Relaxed structures: PbTiO3

In PbTiO3, one Ti atom in 8 was replaced by Ba, Ce or Er. All runs used one cell of 40 atoms, in which the atoms and the lattice relaxed.

PbTiO3 (P4mm), relaxed in PBEsol (our DFT code):
{"group": "P4mm", "cell": {"a": 3.86, "c": 4.265}, "sites": [["O", "1b", 0.5, 0.5, 0.1184], ["O", "2c", 0, 0.5, 0.6202], ["Pb", "1a", 0, 0, 0.9911], ["Ti", "1b", 0.5, 0.5, 0.5314]]}

PbTiO3 (P4mm), relaxed in vdW-DF3-opt1 (Quantum ESPRESSO):
{"group": "P4mm", "cell": {"a": 3.891, "c": 4.151}, "sites": [["O", "1b", 0.5, 0.5, 0.1085], ["O", "2c", 0, 0.5, 0.6154], ["Pb", "1a", 0, 0, 0.0035], ["Ti", "1b", 0.5, 0.5, 0.5384]]}

PbTiO3 (P4mm), relaxed in PBEsol+U (Quantum ESPRESSO):
{"group": "P4mm", "cell": {"a": 3.897, "c": 4.15}, "sites": [["O", "1b", 0.5, 0.5, 0.1083], ["O", "2c", 0, 0.5, 0.6173], ["Pb", "1a", 0, 0, 0.9989], ["Ti", "1b", 0.5, 0.5, 0.5393]]}

PbTiO3 (P4mm), relaxed in rev-vdW-DF2 (CP2K):
{"group": "P4mm", "cell": {"a": 3.886, "c": 4.405}, "sites": [["O", "1b", 0.5, 0.5, 0.1269], ["O", "2c", 0, 0.5, 0.6201], ["Pb", "1a", 0, 0, 0.9871], ["Ti", "1b", 0.5, 0.5, 0.5269]]}

Ba substituting for Ti in PbTiO3 (P4mm), 1 in 8, relaxed in PBEsol (our DFT code):
{"group": "I4mm", "cell": {"a": 10.78, "c": 9.745}, "sites": [["Ba", "2a", 0, 0, 0.7331], ["O", "2a", 0, 0, 0.0702], ["O", "2a", 0, 0, 0.4752], ["O", "4b", 0, 0.5, 0.0794], ["O", "8c", 0.1291, 0.1291, 0.2844], ["O", "8c", 0.1418, 0.1418, 0.8679], ["O", "8c", 0.2107, 0.2107, 0.5891], ["O", "16e", 0.1236, 0.376, 0.8146], ["Pb", "8d", 0, 0.2402, 0.4548], ["Pb", "8d", 0, 0.2551, 0.9932], ["Ti", "2a", 0, 0, 0.2491], ["Ti", "4b", 0, 0.5, 0.2581], ["Ti", "8c", 0.2442, 0.2442, 0.7619]]}

Ba substituting for Ti in PbTiO3 (P4mm), 1 in 8, relaxed in vdW-DF3-opt1 (Quantum ESPRESSO):
{"group": "I4mm", "cell": {"a": 10.824, "c": 9.66}, "sites": [["Ba", "2a", 0, 0, 0.735], ["O", "2a", 0, 0, 0.0673], ["O", "2a", 0, 0, 0.4735], ["O", "4b", 0, 0.5, 0.0764], ["O", "8c", 0.1292, 0.1292, 0.2818], ["O", "8c", 0.1427, 0.1427, 0.871], ["O", "8c", 0.2103, 0.2103, 0.5873], ["O", "16e", 0.1235, 0.376, 0.8132], ["Pb", "8d", 0, 0.2416, 0.4562], ["Pb", "8d", 0, 0.2542, 0.9978], ["Ti", "2a", 0, 0, 0.2493], ["Ti", "4b", 0, 0.5, 0.2579], ["Ti", "8c", 0.2444, 0.2444, 0.7623]]}

Ba substituting for Ti in PbTiO3 (P4mm), 1 in 8, relaxed in PBEsol+U (Quantum ESPRESSO):
{"group": "I4mm", "cell": {"a": 10.824, "c": 9.737}, "sites": [["Ba", "2a", 0, 0, 0.7323], ["O", "2a", 0, 0, 0.0695], ["O", "2a", 0, 0, 0.4735], ["O", "4b", 0, 0.5, 0.0786], ["O", "8c", 0.1293, 0.1293, 0.2846], ["O", "8c", 0.1417, 0.1417, 0.8687], ["O", "8c", 0.2103, 0.2103, 0.5882], ["O", "16e", 0.1235, 0.3759, 0.8155], ["Pb", "8d", 0, 0.2405, 0.4543], ["Pb", "8d", 0, 0.2547, 0.9928], ["Ti", "2a", 0, 0, 0.2497], ["Ti", "4b", 0, 0.5, 0.2583], ["Ti", "8c", 0.2442, 0.2442, 0.7619]]}

Ba substituting for Ti in PbTiO3 (P4mm), 1 in 8, relaxed in r2SCAN (our DFT code):
{"group": "I4mm", "cell": {"a": 10.827, "c": 9.842}, "sites": [["Ba", "2a", 0, 0, 0.7288], ["O", "2a", 0, 0, 0.0737], ["O", "2a", 0, 0, 0.4738], ["O", "4b", 0, 0.5, 0.0816], ["O", "8c", 0.1291, 0.1291, 0.2869], ["O", "8c", 0.1416, 0.1416, 0.8659], ["O", "8c", 0.213, 0.213, 0.5905], ["O", "16e", 0.1237, 0.3763, 0.3151], ["Pb", "8d", 0, 0.2417, 0.4533], ["Pb", "8d", 0, 0.2535, 0.9908], ["Ti", "2a", 0, 0, 0.251], ["Ti", "4b", 0, 0.5, 0.2579], ["Ti", "8c", 0.2445, 0.2445, 0.762]]}

Ba substituting for Ti in PbTiO3 (P4mm), 1 in 8, relaxed in HSE06 (our DFT code):
{"group": "I4mm", "cell": {"a": 10.79, "c": 10.042}, "sites": [["Ba", "2a", 0, 0, 0.725], ["O", "2a", 0, 0, 0.0786], ["O", "2a", 0, 0, 0.4741], ["O", "4b", 0, 0.5, 0.088], ["O", "8c", 0.129, 0.129, 0.2884], ["O", "8c", 0.1409, 0.1409, 0.8631], ["O", "8c", 0.2115, 0.2115, 0.5964], ["O", "16e", 0.1232, 0.3759, 0.3169], ["Pb", "8d", 0, 0.2397, 0.4476], ["Pb", "8d", 0, 0.2541, 0.9854], ["Ti", "2a", 0, 0, 0.2492], ["Ti", "4b", 0, 0.5, 0.2582], ["Ti", "8c", 0.2434, 0.2434, 0.7617]]}

Ce substituting for Ti in PbTiO3 (P4mm), 1 in 8, relaxed in PBEsol (our DFT code):
{"group": "I4mm", "cell": {"a": 11.012, "c": 8.784}, "sites": [["Ce", "2a", 0, 0, 0.5109], ["O", "2a", 0, 0, 0.2725], ["O", "2a", 0, 0, 0.8124], ["O", "4b", 0, 0.5, 0.3138], ["O", "8c", 0.1253, 0.1253, 0.0528], ["O", "8c", 0.1348, 0.1348, 0.5808], ["O", "8c", 0.2437, 0.2437, 0.3156], ["O", "16e", 0.1231, 0.3749, 0.0613], ["Pb", "8d", 0, 0.2497, 0.2324], ["Pb", "8d", 0, 0.2574, 0.7469], ["Ti", "2a", 0, 0, 0.0143], ["Ti", "4b", 0, 0.5, 0.0135], ["Ti", "8c", 0.2479, 0.2479, 0.0138]]}

Ce substituting for Ti in PbTiO3 (P4mm), 1 in 8, relaxed in r2SCAN (our DFT code):
{"group": "I4mm", "cell": {"a": 10.996, "c": 9.083}, "sites": [["Ce", "2a", 0, 0, 0.7505], ["O", "2a", 0, 0, 0.0703], ["O", "2a", 0, 0, 0.5235], ["O", "4b", 0, 0.5, 0.0695], ["O", "8c", 0.1256, 0.1256, 0.3063], ["O", "8c", 0.1343, 0.1343, 0.8298], ["O", "8c", 0.245, 0.245, 0.5713], ["O", "16e", 0.1231, 0.3751, 0.3132], ["Pb", "8d", 0, 0.2509, 0.4774], ["Pb", "8d", 0, 0.2558, 0.9908], ["Ti", "2a", 0, 0, 0.2635], ["Ti", "4b", 0, 0.5, 0.2611], ["Ti", "8c", 0.2479, 0.2479, 0.2619]]}

Ce substituting for Ti in PbTiO3 (P4mm), 1 in 8, relaxed in HSE06 (our DFT code) (doubtful: it relaxed to a cell whose proportions differ from the given one's by over 8%):
{"group": "I4mm", "cell": {"a": 10.892, "c": 9.495}, "sites": [["Ce", "2a", 0, 0, 0.7432], ["O", "2a", 0, 0, 0.0815], ["O", "2a", 0, 0, 0.5326], ["O", "4b", 0, 0.5, 0.0773], ["O", "8c", 0.1256, 0.1256, 0.3107], ["O", "8c", 0.1336, 0.1336, 0.828], ["O", "8c", 0.2464, 0.2464, 0.5797], ["O", "16e", 0.1232, 0.3753, 0.3141], ["Pb", "8d", 0, 0.2513, 0.4706], ["Pb", "8d", 0, 0.2555, 0.9817], ["Ti", "2a", 0, 0, 0.2621], ["Ti", "4b", 0, 0.5, 0.258], ["Ti", "8c", 0.2479, 0.2479, 0.2596]]}

Ce substituting for Ti in PbTiO3 (P4mm), 1 in 8, relaxed in rev-vdW-DF2 (CP2K):
{"group": "I4mm", "cell": {"a": 11.163, "c": 8.828}, "sites": [["Ce", "2a", 0, 0, 0.0151], ["O", "2a", 0, 0, 0.3129], ["O", "2a", 0, 0, 0.7741], ["O", "4b", 0, 0.5, 0.3143], ["O", "8c", 0.1251, 0.1251, 0.552], ["O", "8c", 0.1354, 0.1354, 0.0756], ["O", "8c", 0.2453, 0.2453, 0.8158], ["O", "16e", 0.1229, 0.3749, 0.5604], ["Pb", "8d", 0, 0.2499, 0.7356], ["Pb", "8d", 0, 0.2577, 0.2485], ["Ti", "2a", 0, 0, 0.5159], ["Ti", "4b", 0, 0.5, 0.0143], ["Ti", "8c", 0.2473, 0.2473, 0.5141]]}

Er substituting for Ti in PbTiO3 (P4mm), 1 in 8, spin-polarized, relaxed in PBEsol (our DFT code):
{"group": "I4mm", "cell": {"a": 10.952, "c": 8.791}, "sites": [["Er", "2a", 0, 0, 0.5135], ["O", "2a", 0, 0, 0.2775], ["O", "2a", 0, 0, 0.8157], ["O", "4b", 0, 0.5, 0.3139], ["O", "8c", 0.1257, 0.1257, 0.0553], ["O", "8c", 0.1329, 0.1329, 0.5769], ["O", "8c", 0.2446, 0.2446, 0.3144], ["O", "16e", 0.1237, 0.375, 0.0615], ["Pb", "8d", 0, 0.2476, 0.2351], ["Pb", "8d", 0, 0.2542, 0.7438], ["Ti", "2a", 0, 0, 0.017], ["Ti", "4b", 0, 0.5, 0.0133], ["Ti", "8c", 0.2486, 0.2486, 0.0132]]}
